Relaxed structures: In2GaAs3

Films of In2GaAs3 with (010) faces were cut to different thicknesses. Each has the bulk's composition, and bare surfaces. Indices refer to the conventional cell of the ordered crystal (Cc). On the cubic axes of the simpler crystal in which Ga and In aren't told apart, (010) is of the type {110}. The in-plane lattice was held at the bulk's, and all atoms relaxed.

In2GaAs3 (Cc), relaxed in PBEsol (VASP):
{"group": "Cc", "cell": {"a": 7.277, "b": 12.634, "c": 7.265, "beta": 109.28}, "sites": [["As", "4a", 0.24, 0.4252, 0.4855], ["As", "4a", 0.2442, 0.2603, 0.0071], ["As", "4a", 0.2664, 0.0843, 0.5084], ["Ga", "4a", 0.1244, 0.4202, 0.1236], ["In", "4a", 0.1247, 0.0844, 0.1254], ["In", "4a", 0.1252, 0.2538, 0.625]]}

The (010) surface of In2GaAs3 (Cc), 6.3 Å film, relaxed in PBEsol (VASP):
12
Lattice="7.2654 0.0009 0 -2.4035 6.8687 0 0 0 17.4093" pbc="T T F"
As 3.092 1.824 6.315
As 5.384 5.062 6.314
In 0.791 0.727 6.97
Ga 3.229 4.158 6.992
As 1.703 5.243 8.563
In 4.012 1.02 8.705
In -0.822 4.454 8.705
As 6.538 1.809 8.847
Ga 0.798 0.723 10.417
In 3.222 4.162 10.439
As 2.953 1.627 11.095
As -1.743 5.258 11.094

The (010) surface of In2GaAs3 (Cc), 12.6 Å film, relaxed in PBEsol (VASP):
24
Lattice="7.2654 0.0009 0 -2.4035 6.8687 0 0 0 23.726" pbc="T T F"
As 3.141 1.79 6.323
As 5.415 5.04 6.267
In 0.881 0.658 7.059
Ga 3.321 4.099 7.079
In 4.146 0.937 8.628
In -0.694 4.349 8.555
As 1.797 5.174 8.621
As 6.632 1.749 8.887
As -1.852 5.318 10.747
Ga 0.521 0.91 10.914
As 2.883 1.695 10.855
In 2.966 4.347 10.853
Ga 4.154 0.911 12.812
As 6.515 1.695 12.871
In -0.667 4.346 12.873
As 1.781 5.318 12.979
As 2.999 1.749 14.839
In 0.514 0.937 15.098
As 5.43 5.174 15.105
In 2.939 4.35 15.171
Ga -0.311 4.098 16.647
In 4.514 0.659 16.667
As -0.492 1.79 17.403
As 1.782 5.039 17.459

The (010) surface of In2GaAs3 (Cc), 19.0 Å film, relaxed in PBEsol (VASP):
36
Lattice="7.2654 0.0009 0 -2.4035 6.8687 0 0 0 30.0427" pbc="T T F"
As 3.175 1.769 6.33
As 5.446 5.016 6.273
In 0.91 0.639 7.047
Ga 3.347 4.081 7.074
In 4.169 0.922 8.645
In -0.673 4.334 8.572
As 1.819 5.159 8.608
As 6.658 1.731 8.87
In 2.994 4.326 10.829
As -1.823 5.295 10.772
Ga 0.55 0.89 10.888
As 2.911 1.676 10.878
As 6.527 1.69 12.824
Ga 4.177 0.894 12.851
In -0.649 4.332 12.921
As 1.792 5.306 12.939
As 3.048 1.713 14.884
In 0.561 0.893 14.977
In 2.992 4.328 15.065
As -1.787 5.147 15.159
In 4.185 0.899 17.122
As -0.639 1.871 17.103
Ga -0.657 4.328 17.191
As 1.692 5.124 17.219
In 0.563 0.891 19.214
Ga 2.981 4.325 19.155
As 5.342 5.111 19.164
As 3.012 1.862 19.271
As 1.824 5.165 21.173
As 6.653 1.725 21.434
In -0.666 4.356 21.398
In 4.161 0.9 21.471
Ga 0.916 0.646 22.969
In 3.341 4.073 22.995
As -1.66 5.203 23.713
As 3.015 1.581 23.77
